Relaxed structures: TiReS3Te

In TiReS3Te, every Re atom was replaced by Nb, Ta or W. Each began in the structure of TiReS3Te, and the atoms and the lattice relaxed within its symmetry.

TiTaS3Te (P3m1), relaxed in PBE+D3(BJ) (VASP):
{"group": "P3m1", "cell": {"a": 3.36, "c": 12.334}, "sites": [["S", "1a", 0, 0, 0.1351], ["S", "1a", 0, 0, 0.3855], ["S", "1b", "1/3", "2/3", 0.6113], ["Ta", "1b", "1/3", "2/3", 0.261], ["Te", "1b", "1/3", "2/3", 0.886], ["Ti", "1a", 0, 0, 0.721]]}

TiNbS3Te (P3m1), held on the lattice of TiReS3Te, relaxed in PBE+D3(BJ) (VASP):
{"group": "P3m1", "cell": {"a": 3.342, "c": 12.191}, "sites": [["Nb", "1b", "1/3", "2/3", 0.2612], ["S", "1a", 0, 0, 0.1337], ["S", "1a", 0, 0, 0.387], ["S", "1b", "1/3", "2/3", 0.609], ["Te", "1b", "1/3", "2/3", 0.8886], ["Ti", "1a", 0, 0, 0.7204]]}
